Relaxed structures from a DFT study of interstitial As in ZnO (P63mc)

They can include metastable forms and reference structures, such as a clean host or a free molecule. Learned potentials proposed many of the starting structures, and made any amorphous part.

A periodic cell (AsO36Zn36, charge +2, atomic moments summing to 0.7 μB), relaxed in r2SCAN:
73
Lattice="9.7064 0 0 4.8532 8.406 0 0 0 10.4233" pbc="T T T"
Zn 6.527 1.881 0.028
Zn 9.798 1.929 0.028
Zn 9.749 7.378 0.047
Zn 13.013 7.392 0.006
Zn 3.089 1.999 0.084
O 4.806 4.704 1.941
O 8.142 4.692 1.897
O 3.135 1.931 2.004
O 9.761 1.916 1.976
O 11.335 4.676 1.955
O 9.707 7.372 2.001
O 12.956 7.423 1.957
O 6.464 7.497 1.953
O 6.468 1.887 2.087
Zn 4.724 0.878 2.276
Zn 8.201 0.881 2.421
Zn 6.477 3.89 2.414
Zn 3.228 3.774 2.645
Zn 9.723 3.768 2.609
Zn 4.868 6.544 2.621
Zn 8.033 6.517 2.569
Zn 11.368 6.514 2.609
Zn 1.594 0.926 2.676
Zn 6.405 1.907 4.219
O 4.704 0.851 4.303
O 8.112 0.948 4.428
O 6.454 3.798 4.443
O 1.595 0.95 4.634
O 3.25 3.736 4.61
O 9.706 3.756 4.58
O 4.831 6.547 4.588
O 8.002 6.481 4.559
O 11.343 6.551 4.598
Zn 9.631 7.379 4.861
Zn 3.252 1.861 5.181
Zn 9.663 1.887 5.179
Zn 8.063 4.613 5.191
Zn 4.871 4.677 5.195
Zn 11.333 4.667 5.191
Zn 6.436 7.487 5.193
Zn 12.97 7.524 5.22
As 6.122 0.761 6.429
O 3.191 1.908 7.177
O 9.645 1.883 7.164
O 4.914 4.613 7.17
O 8.088 4.676 7.169
O 11.305 4.721 7.162
O 13.059 7.442 7.239
O 6.524 7.496 7.161
O 9.865 7.801 7.16
Zn 1.555 0.956 7.752
Zn 9.719 3.745 7.783
Zn 3.222 3.799 7.763
Zn 4.959 6.472 7.8
Zn 8.074 6.529 7.759
Zn 11.409 6.528 7.828
O 6.445 1.728 7.894
Zn 6.5 3.763 7.895
Zn 8.334 0.812 8.078
Zn 4.401 1.031 8.33
O 1.641 0.944 9.725
O 3.253 3.771 9.733
O 9.752 3.754 9.745
O 8.139 6.58 9.7
O 4.927 6.532 9.761
O 11.359 6.556 9.769
O 6.511 3.751 9.863
O 8.17 0.913 9.993
O 4.795 0.94 10.163
Zn 4.861 4.683 10.403
Zn 8.157 4.709 10.359
Zn 11.351 4.69 10.416
Zn 6.512 7.499 10.405

A periodic cell (AsO36Zn36, charge +2, atomic moments summing to 0.7 μB), relaxed in r2SCAN:
73
Lattice="9.7064 0 0 4.8532 8.406 0 0 0 10.4233" pbc="T T T"
Zn 9.714 1.847 0.044
Zn 9.67 7.452 0.038
Zn 6.434 1.883 0.114
Zn 12.936 7.361 0.116
O 3.322 1.882 1.933
O 8.01 4.692 1.893
O 11.38 4.679 1.885
O 6.449 7.401 1.9
O 4.851 4.635 1.966
O 9.673 7.455 1.999
O 6.522 1.841 2.076
O 9.766 1.891 2.106
O 12.954 7.453 2.087
Zn 1.782 0.829 2.403
Zn 9.685 3.923 2.381
Zn 4.879 0.904 2.631
Zn 8.126 0.904 2.568
Zn 3.231 3.727 2.604
Zn 6.458 3.731 2.617
Zn 4.876 6.475 2.609
Zn 8.056 6.52 2.618
Zn 11.287 6.513 2.572
Zn 10.083 2.134 4.324
O 1.797 0.882 4.403
O 9.698 3.955 4.38
O 11.25 6.526 4.539
O 4.936 0.922 4.593
O 3.217 3.735 4.577
O 6.489 3.705 4.585
O 4.865 6.5 4.586
O 8.04 6.543 4.587
O 8.293 1.048 4.814
Zn 3.318 1.869 5.198
Zn 4.87 4.617 5.201
Zn 8.075 4.677 5.201
Zn 11.315 4.668 5.23
Zn 12.881 7.166 5.199
Zn 6.458 7.487 5.228
Zn 9.66 7.469 5.204
Zn 6.481 1.887 5.261
As 9.309 0.76 6.391
O 10.25 2.184 6.757
O 6.462 1.816 7.231
O 3.348 1.88 7.159
O 8.082 4.607 7.172
O 4.888 4.654 7.163
O 11.328 4.654 7.183
O 12.799 7.26 7.207
O 9.656 7.44 7.174
O 6.46 7.492 7.243
Zn 4.844 0.869 7.839
Zn 3.256 3.746 7.767
Zn 6.457 3.696 7.831
Zn 9.707 3.765 7.818
Zn 4.83 6.476 7.842
Zn 8.06 6.475 7.784
Zn 1.861 0.937 7.904
Zn 11.166 6.436 7.889
Zn 7.668 0.646 8.14
O 3.249 3.719 9.735
O 8.091 6.525 9.747
O 1.622 0.938 9.824
O 4.889 0.904 9.805
O 6.458 3.686 9.793
O 9.689 3.678 9.778
O 4.822 6.51 9.796
O 11.299 6.534 9.839
O 8.071 0.872 9.971
Zn 11.345 4.631 10.344
Zn 3.291 1.888 10.401
Zn 4.852 4.637 10.421
Zn 8.058 4.667 10.351
Zn 6.464 7.421 10.357

A periodic cell (AsO36Zn36, charge +3), relaxed in HSE06:
73
Lattice="9.7064 0 0 4.8532 8.406 0 0 0 10.4233" pbc="T T T"
Zn 4.849 4.645 0
Zn 8.059 4.674 0.07
Zn 11.343 4.673 0.067
Zn 1.732 0.903 1.714
Zn 7.962 0.902 1.7
O 3.297 1.916 1.879
O 6.399 1.915 1.877
O 6.467 7.411 1.884
O 12.934 7.408 1.877
O 4.848 4.66 1.969
O 8.094 4.66 2.03
O 11.305 4.66 2.026
O 9.7 7.489 1.965
O 9.699 1.795 2.39
Zn 4.848 0.933 2.59
Zn 3.23 3.741 2.598
Zn 6.463 3.739 2.599
Zn 4.847 6.486 2.601
Zn 8.09 6.553 2.584
Zn 11.311 6.553 2.581
Zn 9.7 3.814 2.706
As 9.695 0.54 3.727
O 4.851 0.962 4.564
O 3.203 3.71 4.564
O 6.497 3.709 4.564
O 4.851 6.475 4.649
O 8.062 6.598 4.561
O 11.345 6.599 4.558
O 9.702 3.821 4.678
O 1.327 1.02 4.811
O 8.37 1.02 4.822
Zn 3.234 1.88 5.178
Zn 6.471 1.879 5.181
Zn 4.851 4.578 5.185
Zn 8.044 4.74 5.189
Zn 11.362 4.741 5.187
Zn 9.704 7.485 5.17
Zn 6.485 7.338 5.344
Zn 12.923 7.332 5.346
Zn 9.711 2.307 5.798
O 4.844 4.61 7.146
O 9.697 7.452 7.131
O 3.193 1.843 7.152
O 6.495 1.844 7.156
O 8.077 4.668 7.162
O 11.315 4.666 7.159
O 6.463 7.45 7.27
O 12.931 7.448 7.271
Zn 4.843 0.909 7.707
O 9.7 1.897 7.651
Zn 3.216 3.731 7.777
Zn 6.47 3.731 7.779
Zn 4.845 6.443 7.786
Zn 8.12 6.522 7.82
Zn 11.273 6.52 7.818
Zn 1.699 0.865 7.89
Zn 7.992 0.866 7.883
Zn 9.695 3.976 7.953
O 4.848 0.894 9.68
O 3.219 3.776 9.749
O 4.851 6.477 9.736
O 6.478 3.775 9.751
O 8.131 6.497 9.774
O 11.272 6.497 9.772
Zn 9.703 1.907 9.873
O 9.7 3.79 9.892
O 1.645 0.907 9.987
O 8.053 0.907 9.982
Zn 6.328 1.95 10.295
Zn 3.369 1.952 10.298
Zn 6.477 7.296 10.315
Zn 12.929 7.293 10.309
Zn 9.703 7.473 10.418

A periodic cell (AsO36Zn36, charge +2, net moment 1 μB), relaxed in HSE06:
73
Lattice="9.7064 0 0 4.8532 8.406 0 0 0 10.4233" pbc="T T T"
Zn 6.428 1.835 0.039
Zn 9.694 1.882 0
Zn 8.09 4.627 0.034
Zn 4.879 4.696 0.021
Zn 11.352 4.666 0.029
Zn 12.982 7.466 0.019
Zn 3.944 0.335 1.473
O 9.639 7.032 1.655
O 3.03 1.935 1.787
O 9.705 1.885 1.973
O 8.073 4.562 2.001
O 11.378 4.642 1.994
O 4.879 4.684 1.997
O 6.593 7.52 1.983
O 12.978 7.469 1.996
O 6.481 1.891 2.21
Zn 3.288 3.711 2.602
Zn 9.745 3.742 2.607
Zn 11.354 6.49 2.587
Zn 4.911 6.553 2.585
Zn 8.267 0.881 2.687
Zn 1.552 0.979 2.679
Zn 6.452 3.815 2.72
Zn 8.077 6.371 2.667
As 5.617 0.641 3.181
O 1.701 0.977 4.62
O 3.317 3.747 4.573
O 9.757 3.751 4.579
O 4.907 6.577 4.553
O 8.179 6.589 4.61
O 11.357 6.556 4.597
O 8.154 0.986 4.65
O 6.539 3.796 4.668
O 5.05 1.093 4.807
Zn 4.902 4.729 5.236
Zn 8.181 4.703 5.248
Zn 11.385 4.666 5.167
Zn 6.514 7.494 5.196
Zn 13.001 7.493 5.213
Zn 3.255 1.95 5.291
Zn 9.787 1.915 5.269
Zn 9.775 7.383 5.385
Zn 6.734 2.055 5.491
O 11.344 4.653 7.135
O 9.709 1.882 7.226
O 8.112 4.638 7.206
O 4.908 4.694 7.201
O 6.485 7.479 7.154
O 12.996 7.502 7.181
O 3.275 1.869 7.256
O 9.736 7.466 7.314
O 6.495 1.872 7.387
Zn 1.612 0.919 7.776
Zn 3.273 3.792 7.762
Zn 9.746 3.75 7.846
Zn 8.044 6.501 7.769
Zn 11.435 6.496 7.753
Zn 4.885 6.554 7.833
Zn 4.863 0.934 7.907
Zn 8.14 0.916 7.915
Zn 6.49 3.777 7.918
O 1.565 0.911 9.749
O 3.271 3.837 9.728
O 8.012 6.457 9.726
O 11.461 6.479 9.712
O 9.733 3.749 9.82
O 4.879 6.546 9.807
O 8.05 0.939 9.893
O 6.459 3.68 9.89
O 4.761 0.848 9.992
Zn 9.755 7.18 10.081
Zn 3.066 2.027 10.185
Zn 6.476 7.468 10.403

A periodic cell (AsO36Zn36, charge +1), relaxed in HSE06:
73
Lattice="9.7064 0 0 4.8532 8.406 0 0 0 10.4233" pbc="T T T"
Zn 9.689 1.875 0.026
Zn 8.096 4.646 0.041
Zn 4.879 4.683 0.022
Zn 12.983 7.462 0.011
Zn 6.44 1.844 0.075
Zn 11.347 4.699 0.059
Zn 3.934 0.487 1.584
O 9.612 7.059 1.646
O 2.827 2.028 1.685
O 9.65 1.889 1.992
O 4.876 4.65 1.998
O 8.068 4.589 2.005
O 11.356 4.711 2.02
O 13.02 7.444 1.973
O 6.567 7.518 1.988
O 6.558 1.903 2.148
Zn 3.248 3.712 2.586
Zn 9.744 3.756 2.596
Zn 4.912 6.522 2.586
Zn 11.338 6.579 2.626
Zn 8.214 0.851 2.715
Zn 1.5 0.978 2.674
Zn 6.465 3.779 2.707
Zn 8.086 6.407 2.659
As 5.582 0.634 3.141
O 1.72 0.963 4.614
O 3.328 3.712 4.565
O 9.769 3.738 4.575
O 4.922 6.549 4.558
O 8.198 6.575 4.614
O 8.212 0.967 4.69
O 6.552 3.762 4.665
O 11.386 6.508 4.656
O 5.058 1.039 4.874
Zn 11.4 4.634 5.174
Zn 4.913 4.696 5.218
Zn 8.19 4.687 5.236
Zn 6.529 7.478 5.177
Zn 13.01 7.475 5.216
Zn 3.304 1.905 5.276
Zn 9.816 1.913 5.272
Zn 9.81 7.407 5.366
Zn 6.736 1.994 5.462
O 11.345 4.644 7.147
O 6.491 7.464 7.136
O 9.719 1.887 7.229
O 8.124 4.634 7.198
O 4.918 4.682 7.188
O 13.004 7.488 7.193
O 3.274 1.867 7.263
O 9.74 7.469 7.313
O 6.511 1.869 7.378
Zn 1.613 0.904 7.758
Zn 3.279 3.791 7.758
Zn 4.896 6.541 7.833
Zn 8.062 6.501 7.762
Zn 11.426 6.494 7.761
Zn 4.878 0.939 7.906
Zn 8.15 0.911 7.91
Zn 9.751 3.747 7.868
Zn 6.505 3.768 7.909
O 1.533 0.893 9.719
O 3.257 3.859 9.719
O 8.012 6.463 9.712
O 11.431 6.506 9.717
O 9.739 3.749 9.839
O 4.887 6.535 9.804
O 8.053 0.936 9.879
O 6.47 3.69 9.877
O 4.753 0.898 9.984
Zn 3.036 2.027 10.132
Zn 9.731 7.255 10.123
Zn 6.486 7.468 10.412

A periodic cell (AsO36Zn36, net moment 1 μB), relaxed in HSE06:
73
Lattice="9.7064 0 0 4.8532 8.406 0 0 0 10.4233" pbc="T T T"
Zn 3.209 1.883 0.006
Zn 9.785 1.896 0.003
Zn 4.725 4.708 0.026
Zn 8.156 4.717 0.005
Zn 12.914 7.334 0.026
Zn 9.71 7.436 0.006
O 6.498 1.876 1.904
O 11.313 4.656 1.948
O 3.218 1.876 1.958
O 9.782 1.897 1.95
O 4.767 4.694 1.972
O 8.158 4.708 1.952
O 6.445 7.449 1.96
O 9.711 7.442 1.959
O 12.927 7.373 1.972
Zn 8.16 0.878 2.332
Zn 6.464 3.813 2.333
Zn 4.852 0.926 2.451
Zn 1.634 0.905 2.603
Zn 3.2 3.724 2.629
Zn 9.713 3.731 2.625
Zn 11.303 6.503 2.628
Zn 8.079 6.554 2.604
Zn 4.845 6.524 2.663
O 8.232 0.869 4.315
O 6.494 3.881 4.315
O 4.869 0.937 4.432
Zn 6.636 1.955 4.5
O 1.654 0.911 4.559
O 3.235 3.724 4.597
O 9.705 3.728 4.592
O 4.838 6.52 4.624
O 11.32 6.533 4.597
O 8.094 6.57 4.561
Zn 9.724 1.835 5.148
Zn 8.074 4.69 5.148
Zn 3.277 1.841 5.172
Zn 4.894 4.619 5.171
Zn 11.325 4.663 5.219
Zn 6.465 7.461 5.189
Zn 9.71 7.513 5.173
Zn 12.926 7.52 5.17
As 6.175 1.699 6.778
O 3.089 1.837 7.146
O 9.726 1.817 7.12
O 8.06 4.704 7.12
O 9.612 7.356 7.148
O 4.831 4.632 7.172
O 11.285 4.641 7.184
O 6.407 7.428 7.168
O 12.901 7.464 7.171
Zn 9.625 3.683 7.741
Zn 1.564 0.876 7.796
Zn 3.191 3.688 7.774
Zn 4.786 6.494 7.758
Zn 8.019 6.511 7.797
Zn 11.264 6.514 7.774
Zn 4.49 0.722 7.966
Zn 8.408 0.74 8.057
O 7.163 2.259 8.145
Zn 6.469 4.1 8.059
O 9.684 3.718 9.73
O 4.838 6.524 9.73
O 1.636 0.903 9.766
O 3.195 3.719 9.754
O 11.292 6.504 9.754
O 8.075 6.562 9.767
O 4.826 0.914 9.867
O 8.209 0.809 10.013
O 6.428 3.894 10.014
Zn 6.532 1.897 10.233
Zn 11.287 4.644 10.392
Zn 6.435 7.447 10.411

A periodic cell (AsO36Zn36, charge -1), relaxed in HSE06:
73
Lattice="9.7064 0 0 4.8532 8.406 0 0 0 10.4233" pbc="T T T"
Zn 4.706 4.709 0.019
Zn 12.907 7.317 0.03
Zn 6.438 7.445 0.008
Zn 9.712 7.433 0
O 6.501 1.877 1.858
O 9.787 1.898 1.938
O 8.161 4.712 1.933
O 11.31 4.654 1.946
O 3.221 1.876 1.95
O 4.755 4.695 1.967
O 6.446 7.447 1.979
O 9.713 7.442 1.956
O 12.922 7.364 1.977
Zn 8.151 0.881 2.31
Zn 6.46 3.804 2.305
Zn 4.869 0.934 2.441
Zn 1.638 0.911 2.607
Zn 3.199 3.721 2.636
Zn 9.705 3.728 2.621
Zn 11.299 6.499 2.639
Zn 8.086 6.55 2.614
Zn 4.84 6.517 2.683
O 8.252 0.871 4.279
O 6.501 3.892 4.274
O 4.876 0.948 4.412
O 1.67 0.918 4.559
Zn 6.653 1.958 4.556
O 3.231 3.728 4.597
O 9.702 3.73 4.585
O 4.834 6.519 4.635
O 11.316 6.533 4.602
O 8.108 6.583 4.567
Zn 9.726 1.831 5.143
Zn 8.063 4.692 5.147
Zn 3.306 1.847 5.192
Zn 4.914 4.592 5.205
Zn 11.322 4.664 5.231
Zn 6.464 7.463 5.188
Zn 9.73 7.548 5.201
Zn 12.913 7.549 5.192
As 6.21 1.785 6.819
O 9.736 1.796 7.106
O 8.039 4.713 7.112
O 3.085 1.815 7.155
O 11.255 4.618 7.191
O 4.77 4.702 7.184
O 9.595 7.342 7.163
O 6.412 7.434 7.168
O 12.906 7.42 7.178
Zn 9.579 3.655 7.737
Zn 1.564 0.871 7.806
Zn 3.196 3.673 7.756
Zn 4.795 6.522 7.79
Zn 8.005 6.505 7.806
Zn 11.26 6.508 7.762
Zn 4.553 0.738 7.946
Zn 8.351 0.731 8.009
Zn 6.412 4.053 8.002
O 7.285 2.316 8.235
O 9.678 3.71 9.732
O 1.641 0.896 9.777
O 3.184 3.711 9.75
O 4.846 6.531 9.761
O 11.287 6.489 9.754
O 8.073 6.563 9.777
O 4.833 0.907 9.873
O 8.222 0.772 10.017
O 6.401 3.92 10.008
Zn 6.553 1.907 10.178
Zn 3.22 1.875 10.417
Zn 9.772 1.88 10.409
Zn 11.279 4.631 10.386
Zn 8.137 4.706 10.402

A periodic cell (AsO36Zn36, charge +3), relaxed in DD-RSH-CAM:
73
Lattice="9.7064 0 0 4.8532 8.406 0 0 0 10.4233" pbc="T T T"
Zn 4.849 4.652 0.003
Zn 8.065 4.674 0.067
Zn 11.338 4.674 0.065
Zn 1.729 0.904 1.695
Zn 7.964 0.901 1.689
O 3.296 1.915 1.876
O 6.399 1.915 1.876
O 6.473 7.41 1.869
O 12.927 7.408 1.867
O 4.847 4.667 1.975
O 8.096 4.657 2.029
O 11.302 4.656 2.027
O 9.699 7.489 1.965
O 9.7 1.781 2.421
Zn 4.847 0.934 2.586
Zn 3.231 3.741 2.595
Zn 6.461 3.74 2.596
Zn 4.846 6.501 2.598
Zn 8.088 6.552 2.58
Zn 11.31 6.551 2.579
Zn 9.699 3.813 2.716
As 9.697 0.559 3.739
O 4.85 0.959 4.567
O 3.204 3.706 4.566
O 6.494 3.705 4.566
O 8.059 6.593 4.561
O 11.343 6.594 4.56
O 9.701 3.822 4.688
O 4.848 6.469 4.66
O 1.31 1.016 4.812
O 8.385 1.017 4.819
Zn 3.239 1.883 5.187
Zn 6.463 1.882 5.188
Zn 4.849 4.578 5.187
Zn 8.043 4.734 5.19
Zn 11.361 4.735 5.188
Zn 9.702 7.482 5.169
Zn 6.48 7.327 5.345
Zn 12.924 7.325 5.346
Zn 9.707 2.291 5.792
O 4.846 4.611 7.15
O 9.699 7.454 7.132
O 3.195 1.846 7.157
O 6.496 1.846 7.16
O 8.079 4.67 7.162
O 11.318 4.669 7.16
O 12.932 7.449 7.271
O 6.467 7.451 7.271
Zn 4.846 0.908 7.714
O 9.701 1.9 7.658
Zn 3.219 3.737 7.782
Zn 6.472 3.737 7.783
Zn 4.846 6.446 7.786
Zn 8.121 6.522 7.816
Zn 11.275 6.521 7.815
Zn 1.704 0.865 7.886
Zn 7.991 0.866 7.882
Zn 9.698 3.977 7.946
O 4.849 0.899 9.684
O 4.85 6.479 9.733
Zn 9.703 1.91 9.835
O 3.221 3.777 9.753
O 6.476 3.777 9.754
O 8.131 6.496 9.77
O 11.272 6.496 9.769
O 9.701 3.793 9.882
O 1.644 0.911 9.989
O 8.055 0.911 9.987
Zn 3.367 1.952 10.301
Zn 6.332 1.952 10.3
Zn 6.478 7.296 10.309
Zn 12.927 7.295 10.306
Zn 9.702 7.47 10.415

A periodic cell (AsO36Zn36, charge +2, net moment 1 μB), relaxed in DD-RSH-CAM:
73
Lattice="9.7064 0 0 4.8532 8.406 0 0 0 10.4233" pbc="T T T"
Zn 6.428 1.835 0.017
Zn 9.695 1.877 0.004
Zn 8.088 4.627 0.037
Zn 4.876 4.697 0.024
Zn 11.346 4.666 0.032
Zn 12.984 7.461 0.018
Zn 3.931 0.327 1.452
O 9.635 7.027 1.646
O 3.03 1.942 1.782
O 9.705 1.882 1.978
O 8.07 4.558 2.006
O 11.373 4.646 2
O 4.88 4.684 2
O 6.605 7.527 1.977
O 12.983 7.469 1.996
O 6.48 1.885 2.231
Zn 3.283 3.718 2.6
Zn 9.743 3.738 2.609
Zn 11.351 6.5 2.586
Zn 4.916 6.554 2.583
Zn 8.267 0.877 2.692
Zn 1.561 0.985 2.671
Zn 6.452 3.814 2.724
Zn 8.083 6.371 2.657
As 5.586 0.686 3.187
O 1.704 0.976 4.618
O 3.315 3.747 4.576
O 9.756 3.748 4.582
O 4.909 6.578 4.551
O 8.182 6.587 4.609
O 11.358 6.551 4.603
O 8.157 0.982 4.655
O 6.541 3.803 4.673
O 5.061 1.104 4.81
Zn 4.902 4.729 5.237
Zn 11.382 4.663 5.172
Zn 6.516 7.494 5.196
Zn 13.002 7.491 5.215
Zn 9.789 1.91 5.267
Zn 3.251 1.952 5.295
Zn 8.18 4.704 5.251
Zn 9.778 7.37 5.391
Zn 6.737 2.057 5.485
O 11.345 4.651 7.14
O 9.71 1.879 7.225
O 8.114 4.638 7.21
O 4.906 4.693 7.203
O 6.487 7.479 7.155
O 12.996 7.5 7.183
O 3.276 1.871 7.259
O 9.74 7.466 7.32
O 6.497 1.873 7.385
Zn 1.613 0.919 7.775
Zn 9.745 3.745 7.843
Zn 3.273 3.793 7.765
Zn 8.047 6.501 7.768
Zn 11.437 6.494 7.754
Zn 4.886 6.553 7.823
Zn 4.865 0.935 7.902
Zn 8.139 0.917 7.908
Zn 6.49 3.777 7.911
O 1.567 0.912 9.747
O 3.267 3.841 9.731
O 8.013 6.456 9.723
O 11.464 6.475 9.711
O 9.729 3.745 9.821
O 4.879 6.543 9.802
O 8.05 0.935 9.891
O 6.456 3.682 9.886
O 4.755 0.843 9.997
Zn 9.759 7.176 10.085
Zn 3.066 2.032 10.19
Zn 6.473 7.464 10.394

A periodic cell (AsO36Zn36, charge +1), relaxed in DD-RSH-CAM:
73
Lattice="9.7064 0 0 4.8532 8.406 0 0 0 10.4233" pbc="T T T"
Zn 9.689 1.869 0.032
Zn 8.093 4.643 0.041
Zn 4.873 4.682 0.021
Zn 12.981 7.455 0.009
Zn 6.444 1.845 0.071
Zn 11.341 4.698 0.06
Zn 3.937 0.484 1.553
O 9.604 7.067 1.637
O 2.831 2.029 1.682
O 9.647 1.883 1.999
O 8.064 4.586 2.008
O 4.875 4.651 1.999
O 11.349 4.713 2.024
O 13.022 7.442 1.971
O 6.572 7.522 1.985
O 6.549 1.898 2.179
Zn 3.24 3.72 2.581
Zn 9.738 3.749 2.6
Zn 8.089 6.408 2.645
Zn 4.913 6.523 2.584
Zn 11.334 6.588 2.626
Zn 8.21 0.845 2.718
Zn 1.508 0.982 2.665
Zn 6.463 3.783 2.71
As 5.577 0.66 3.151
O 1.723 0.965 4.613
O 3.326 3.713 4.567
O 9.767 3.736 4.58
O 4.927 6.551 4.557
O 8.203 6.576 4.61
O 8.21 0.963 4.693
O 6.555 3.772 4.669
O 11.392 6.505 4.664
O 5.074 1.052 4.858
Zn 11.397 4.633 5.176
Zn 4.912 4.696 5.219
Zn 8.19 4.692 5.238
Zn 6.535 7.48 5.177
Zn 13.014 7.473 5.223
Zn 3.306 1.908 5.275
Zn 9.814 1.906 5.268
Zn 9.815 7.401 5.365
Zn 6.739 2.001 5.461
O 6.495 7.464 7.137
O 9.722 1.883 7.228
O 8.127 4.636 7.202
O 11.346 4.643 7.15
O 4.916 4.681 7.19
O 13.007 7.487 7.199
O 3.278 1.868 7.263
O 9.744 7.472 7.312
O 6.514 1.871 7.378
Zn 1.615 0.904 7.759
Zn 3.278 3.792 7.761
Zn 4.899 6.54 7.827
Zn 8.066 6.502 7.762
Zn 11.427 6.493 7.761
Zn 4.881 0.94 7.903
Zn 8.151 0.913 7.908
Zn 9.751 3.742 7.864
Zn 6.505 3.767 7.906
O 1.534 0.893 9.718
O 3.25 3.858 9.72
O 8.012 6.46 9.709
O 11.43 6.502 9.714
O 9.735 3.743 9.84
O 4.885 6.531 9.801
O 8.05 0.933 9.881
O 6.466 3.688 9.878
O 4.749 0.894 9.992
Zn 3.033 2.029 10.139
Zn 9.731 7.246 10.125
Zn 6.48 7.463 10.404

A periodic cell (AsO36Zn36, net moment 1 μB), relaxed in DD-RSH-CAM:
73
Lattice="9.7064 0 0 4.8532 8.406 0 0 0 10.4233" pbc="T T T"
Zn 3.207 1.883 0.007
Zn 9.784 1.894 0.007
Zn 4.736 4.706 0.024
Zn 8.155 4.717 0.009
Zn 12.918 7.343 0.023
Zn 9.71 7.434 0.007
O 6.497 1.876 1.923
O 11.313 4.656 1.949
O 3.214 1.877 1.958
O 9.782 1.897 1.951
O 4.769 4.696 1.968
O 8.158 4.709 1.952
O 9.71 7.439 1.958
O 12.93 7.375 1.968
O 6.448 7.451 1.96
Zn 8.164 0.876 2.333
Zn 6.464 3.819 2.334
Zn 4.843 0.921 2.447
Zn 1.632 0.908 2.604
Zn 3.204 3.727 2.624
Zn 9.714 3.732 2.622
Zn 11.307 6.505 2.623
Zn 8.081 6.552 2.605
Zn 4.846 6.525 2.658
O 8.226 0.871 4.313
O 6.491 3.875 4.313
O 4.862 0.933 4.426
Zn 6.621 1.946 4.467
O 1.649 0.912 4.562
O 3.235 3.725 4.594
O 9.704 3.727 4.591
O 4.841 6.522 4.621
O 11.321 6.533 4.594
O 8.092 6.565 4.563
Zn 9.717 1.834 5.148
Zn 8.07 4.685 5.149
Zn 3.271 1.843 5.169
Zn 4.893 4.622 5.17
Zn 11.323 4.662 5.218
Zn 6.465 7.462 5.19
Zn 9.709 7.507 5.17
Zn 12.928 7.518 5.169
As 6.182 1.702 6.776
O 3.093 1.837 7.149
O 9.723 1.816 7.127
O 8.057 4.701 7.128
O 4.838 4.638 7.179
O 11.286 4.642 7.185
O 6.415 7.433 7.173
O 9.614 7.358 7.151
O 12.91 7.466 7.178
Zn 9.626 3.684 7.746
Zn 1.566 0.885 7.789
Zn 3.195 3.691 7.774
Zn 4.793 6.498 7.756
Zn 8.027 6.508 7.79
Zn 11.269 6.515 7.774
Zn 4.478 0.714 7.968
Zn 8.403 0.748 8.061
O 7.144 2.248 8.144
Zn 6.474 4.092 8.063
O 9.686 3.719 9.737
O 4.837 6.523 9.731
O 1.635 0.905 9.762
O 3.198 3.72 9.757
O 11.296 6.506 9.757
O 8.077 6.559 9.763
O 4.822 0.911 9.869
O 8.207 0.817 10.016
O 6.434 3.889 10.017
Zn 6.528 1.895 10.242
Zn 11.291 4.646 10.389
Zn 6.437 7.447 10.408

A periodic cell (AsO36Zn36, charge -1), relaxed in DD-RSH-CAM:
73
Lattice="9.7064 0 0 4.8532 8.406 0 0 0 10.4233" pbc="T T T"
Zn 4.713 4.709 0.021
Zn 12.911 7.322 0.029
Zn 6.443 7.449 0.007
O 6.502 1.877 1.881
O 9.786 1.896 1.94
O 8.159 4.713 1.935
O 11.31 4.654 1.949
O 3.218 1.878 1.951
O 4.76 4.697 1.969
O 9.713 7.439 1.953
O 12.925 7.364 1.977
O 6.45 7.451 1.982
Zn 8.155 0.878 2.316
Zn 6.462 3.808 2.313
Zn 4.86 0.929 2.433
Zn 1.636 0.914 2.608
Zn 3.201 3.725 2.628
Zn 9.707 3.729 2.612
Zn 8.088 6.549 2.612
Zn 11.303 6.5 2.631
Zn 4.841 6.52 2.677
O 8.242 0.868 4.284
O 6.497 3.891 4.276
O 4.862 0.936 4.403
Zn 6.63 1.949 4.533
O 1.663 0.915 4.563
O 3.232 3.727 4.595
O 9.7 3.727 4.58
O 4.838 6.52 4.632
O 11.319 6.53 4.598
O 8.105 6.576 4.567
Zn 9.718 1.829 5.143
Zn 8.062 4.686 5.145
Zn 3.298 1.846 5.191
Zn 4.91 4.599 5.204
Zn 11.318 4.66 5.231
Zn 6.465 7.461 5.194
Zn 9.727 7.535 5.197
Zn 12.917 7.54 5.196
As 6.236 1.779 6.814
O 9.735 1.796 7.11
O 8.042 4.718 7.113
O 3.084 1.82 7.158
O 11.253 4.619 7.193
O 4.778 4.7 7.189
O 9.599 7.346 7.163
O 6.418 7.437 7.175
O 12.917 7.416 7.186
Zn 9.575 3.654 7.742
Zn 1.564 0.878 7.801
Zn 3.194 3.681 7.757
Zn 4.806 6.521 7.79
Zn 8.014 6.507 7.801
Zn 11.263 6.51 7.76
Zn 4.548 0.74 7.944
Zn 8.347 0.735 8.006
Zn 6.421 4.05 7.999
O 7.282 2.319 8.231
O 9.675 3.711 9.736
O 1.639 0.899 9.776
O 3.183 3.716 9.753
O 4.848 6.532 9.764
O 11.29 6.49 9.754
O 8.074 6.562 9.776
O 4.832 0.91 9.876
O 8.219 0.776 10.019
O 6.402 3.915 10.008
Zn 6.553 1.908 10.182
Zn 3.218 1.879 10.418
Zn 9.771 1.878 10.412
Zn 11.276 4.633 10.386
Zn 8.133 4.708 10.407
Zn 9.712 7.435 10.42
